Relaxed structures: InHBr

Films of InHBr with (001) faces were cut to different thicknesses. Each has the bulk's composition, and bare surfaces. Indices refer to the conventional cell of the ordered crystal (C2/m). The in-plane lattice was held at the bulk's, and all atoms relaxed.

InHBr (C2/m), relaxed in PBEsol (our DFT code):
{"group": "C2/m", "cell": {"a": 17.654, "b": 4.372, "c": 4.634, "beta": 105.18}, "sites": [["Br", "4i", 0.1764, 0.5, 0.6767], ["H", "4i", 0.0224, 0, 0.5203], ["In", "4i", 0.1493, 0, 0.1492]]}

InHBr (C2/m), relaxed in r2SCAN (our DFT code):
{"group": "C2/m", "cell": {"a": 19.317, "b": 4.465, "c": 4.703, "beta": 104.06}, "sites": [["Br", "4i", 0.1858, 0.5, 0.686], ["H", "4i", 0.0198, 0, 0.5159], ["In", "4i", 0.1565, 0, 0.1562]]}

InHBr (C2/m), relaxed in rev-vdW-DF2 (CP2K):
{"group": "C2/m", "cell": {"a": 17.331, "b": 4.391, "c": 4.842, "beta": 106.22}, "sites": [["Br", "4i", 0.1733, 0.5, 0.6738], ["H", "4i", 0.0227, 0, 0.5205], ["In", "4i", 0.145, 0, 0.1465]]}

The (001) surface of InHBr (C2/m), 4.5 Å film, relaxed in PBEsol (our DFT code):
6
Lattice="4.3718 0 0 -2.1859 8.8272 0 0 0 16.1384" pbc="T T F"
In 0 2.465 6.74
Br 0 5.346 7.388
H 2.186 7.961 7.79
H 2.186 8.48 8.349
Br 2.186 2.268 8.751
In 2.186 5.149 9.399

The (001) surface of InHBr (C2/m), 4.5 Å film, relaxed in rev-vdW-DF2 (CP2K):
6
Lattice="4.3919 0 0 -2.196 8.6735 0 0 0 16.1384" pbc="T T F"
In 0 2.423 6.638
Br 0 5.333 7.418
H 2.196 7.834 7.781
H 2.196 8.32 8.357
Br 2.196 2.149 8.72
In 2.196 5.058 9.501

The (001) surface of InHBr (C2/m), 8.9 Å film, relaxed in PBEsol (our DFT code):
12
Lattice="4.3718 0 0 -2.1859 8.8272 0 0 0 20.612" pbc="T T F"
In 0 2.844 6.794
H 2.186 8.133 7.455
Br 0 5.591 7.571
H 2.186 8.681 7.987
Br 2.186 2.492 8.846
In 2.186 5.474 9.672
In 0 0.927 10.94
Br 0 3.908 11.766
H 2.186 6.547 12.625
Br 2.186 0.809 13.041
H 2.186 7.094 13.157
In 2.186 3.556 13.818

The (001) surface of InHBr (C2/m), 8.9 Å film, relaxed in r2SCAN (our DFT code):
12
Lattice="4.466 0 0 -2.233 9.6906 0 0 0 20.612" pbc="T T F"
In 0 3.178 6.714
H 2.233 8.775 7.309
Br 0 5.929 7.522
H 2.233 9.363 7.765
Br 2.233 2.861 8.77
In 2.233 5.815 9.623
In 0 1.212 10.989
Br 0 4.166 11.842
H 2.233 7.355 12.847
Br 2.233 1.098 13.09
H 2.233 7.942 13.303
In 2.233 3.849 13.898

The (001) surface of InHBr (C2/m), 13.4 Å film, relaxed in PBEsol (our DFT code):
18
Lattice="4.3718 0 0 -2.1859 8.8272 0 0 0 25.0855" pbc="T T F"
In 0 2.777 6.79
Br 0 5.519 7.502
H 2.186 8.151 7.627
H 2.186 8.659 8.195
Br 2.186 2.452 8.867
In 2.186 5.459 9.632
In 0 1.227 11.078
Br 0 4.098 11.783
H 2.186 6.821 12.207
H 2.186 7.194 12.879
Br 2.186 1.089 13.303
In 2.186 3.96 14.008
In 2.186 8.556 15.453
Br 0 2.736 16.218
H 2.186 5.355 16.89
H 2.186 5.864 17.459
Br 0 8.495 17.583
In 2.186 2.41 18.295

The (001) surface of InHBr (C2/m), 13.4 Å film, relaxed in r2SCAN (our DFT code):
18
Lattice="4.466 0 0 -2.233 9.6906 0 0 0 25.0855" pbc="T T F"
In 0 2.958 6.669
Br 0 5.725 7.346
H 2.233 8.775 7.449
H 2.233 9.298 7.977
Br 2.233 2.716 8.758
In 2.233 5.725 9.473
In 0 1.432 11.103
Br 0 4.311 11.752
H 2.233 7.472 12.242
H 2.233 7.913 12.843
Br 2.233 1.384 13.334
In 2.233 4.263 13.983
In 2.233 9.661 15.612
Br 0 2.979 16.327
H 2.233 6.088 17.109
H 2.233 6.611 17.637
Br 0 9.66 17.74
In 2.233 2.737 18.417

The (001) surface of InHBr (C2/m), 13.4 Å film, relaxed in rev-vdW-DF2 (CP2K):
18
Lattice="4.3919 0 0 -2.196 8.6735 0 0 0 25.0855" pbc="T T F"
In 0 2.846 6.527
Br 0 5.629 7.304
H 2.196 8.088 7.295
H 2.196 8.614 7.835
Br 2.196 2.472 8.691
In 2.196 5.522 9.511
In 0 1.178 11.003
Br 0 4.099 11.769
H 2.196 6.699 12.214
H 2.196 7.071 12.872
Br 2.196 0.998 13.316
In 2.196 3.919 14.082
In 2.196 8.248 15.575
Br 0 2.625 16.395
H 2.196 5.156 17.25
H 2.196 5.682 17.79
Br 0 8.141 17.782
In 2.196 2.252 18.559

The (001) surface of InHBr (C2/m), 17.9 Å film, relaxed in PBEsol (our DFT code):
24
Lattice="4.3718 0 0 -2.1859 8.8272 0 0 0 29.559" pbc="T T F"
In 0 2.824 6.812
Br 0 5.55 7.56
H 2.186 8.138 7.644
H 2.186 8.697 8.164
Br 2.186 2.474 8.889
In 2.186 5.49 9.697
In 0 1.259 11.073
Br 0 4.105 11.795
H 2.186 6.887 12.309
H 2.186 7.25 12.985
Br 2.186 1.104 13.328
In 2.186 3.992 14.06
In 2.186 8.81 15.499
Br 0 2.87 16.231
H 2.186 5.551 16.574
H 2.186 5.914 17.25
Br 0 8.696 17.764
In 2.186 2.715 18.486
In 2.186 7.311 19.862
Br 0 1.5 20.67
H 2.186 4.104 21.395
H 2.186 4.663 21.915
Br 0 7.251 21.999
In 2.186 1.15 22.747

The (001) surface of InHBr (C2/m), 17.9 Å film, relaxed in r2SCAN (our DFT code):
24
Lattice="4.466 0 0 -2.233 9.6906 0 0 0 29.559" pbc="T T F"
In 0 2.907 6.634
Br 0 5.659 7.341
H 2.233 8.661 7.405
H 2.233 9.193 7.925
Br 2.233 2.64 8.725
In 2.233 5.658 9.478
In 0 1.378 11.036
Br 0 4.227 11.695
H 2.233 7.457 12.306
H 2.233 7.933 12.878
Br 2.233 1.314 13.314
In 2.233 4.214 13.972
In 0 0.149 15.587
Br 0 3.049 16.245
H 2.233 6.12 16.681
H 2.233 6.596 17.253
Br 2.233 0.136 17.864
In 2.233 2.985 18.523
In 2.233 8.395 20.081
Br 0 1.723 20.834
H 2.233 4.86 21.634
H 2.233 5.392 22.154
Br 0 8.394 22.218
In 2.233 1.456 22.925

The (001) surface of InHBr (C2/m), 17.9 Å film, relaxed in rev-vdW-DF2 (CP2K):
24
Lattice="4.3919 0 0 -2.196 8.6735 0 0 0 29.559" pbc="T T F"
In 0 2.898 6.463
H 2.196 8.093 7.211
Br 0 5.663 7.273
H 2.196 8.653 7.717
Br 2.196 2.496 8.625
In 2.196 5.559 9.488
In 0 1.204 10.896
Br 0 4.111 11.658
H 2.196 6.781 12.233
H 2.196 7.131 12.903
Br 2.196 1.041 13.245
In 2.196 3.978 14.004
In 2.196 8.601 15.555
Br 0 2.864 16.314
H 2.196 5.448 16.656
H 2.196 5.798 17.326
Br 0 8.468 17.901
In 2.196 2.7 18.663
In 2.196 7.02 20.071
Br 0 1.409 20.934
H 2.196 3.925 21.842
H 2.196 4.485 22.348
Br 0 6.915 22.286
In 2.196 1.007 23.096
